Crystal record: Y2TiLi6 (P6/mmm)

Y2TiLi6 was modelled from Y2ZrCu6 (P6/mmm) by replacing Zr by Ti, then replacing Cu by Li.

Method
Structure relaxed by PBEsol in our DFT code. Also run on that structure: the hybrid HSE06 (our DFT code). Relaxed separately: the machine-learned potential MACE-MPA-0.

Computing times, on virtual CPUs of a shared AMD EPYC server
Method | k-points | One run
PBEsol (our DFT code) | 5×5×10 | 49 s on 1 CPU
r2SCAN (GPAW) | 5×5×10 | not given
HSE06 (our DFT code) | 5×5×10 | 2.4 min on 8 CPUs
HISS (our DFT code) | 5×5×10 | 1.7 min on 8 CPUs
MACE-MPA-0 | n/a | under 1 s on 1 CPU
PBEsol+DMFT (w2dynamics) | 12×4×4 | not given
One run is the wall time to compute the 9-atom cell from scratch, at fixed geometry with those k-points, plus any analysis of its bands, orbitals and charges, which differs between methods. DMFT's k-points and times are for primitive cells, which can have fewer atoms, and one run covers its bands and all the iterations of its loop.

HSE06 tends to make a metal's bands too wide and its moments too large, so a GGA is often nearer to measurement. The density of states is a broadened average over interpolated bands, and can be 20% or more from the value at the Fermi level itself. The spins were started parallel, and another order may lie lower.

Structure
The crystal is hexagonal (P6/mmm). Its primitive cell in extended XYZ format, in Å:
9
Lattice="8.5546 0 0 -4.2773 7.4085 0 0 0 3.0533" pbc="T T T"
Li 2.749 0 1.527
Li 5.806 0 1.527
Li 1.374 2.38 1.527
Li 2.903 5.028 1.527
Li -1.374 2.38 1.527
Li -2.903 5.028 1.527
Y 0 4.939 0
Y 4.277 2.469 0
Ti 0 0 0

Properties
Property | PBEsol | HSE06 | MACE-MPA-0
Formation energy (eV/atom) | 0.308 | n/a | 0.279
Spin moment per atom (μB) | 0.23 | 0.20 | n/a
Volume per atom (Å³) | 21.50 | n/a | 21.46
Bulk modulus (GPa) | n/a | n/a | 30
Density of states at E_F (states/eV per atom) | 1.02 | 0.58 | n/a

It has no band gap in PBEsol, and the states at the Fermi level are mainly Y d and Ti d. It has none in HSE06 or HISS either. In VASP, PBEsol converged to another spin state. LDA in the program VASP disagrees on the spin moment per atom, giving 0.00 μB. Dynamical mean-field theory (PBEsol+DMFT in w2dynamics; U = 3.7 eV and J = 0.57 eV on Ti d) describes the paramagnet at 600 K. Such results depend on U and J. The paramagnet is a metal whose quasiparticles are damped, so its mass enhancement is rough. It has a mass enhancement of 1.7 and unscreened d moments of up to 1.7 μB.

Stability
At 0 K, PBEsol finds no imaginary vibration at the zone centre, though MACE-MPA-0 finds it unstable, with imaginary vibration in a supercell of 36 atoms (down to 133i cm⁻¹). In PBEsol it is unstable against its elements.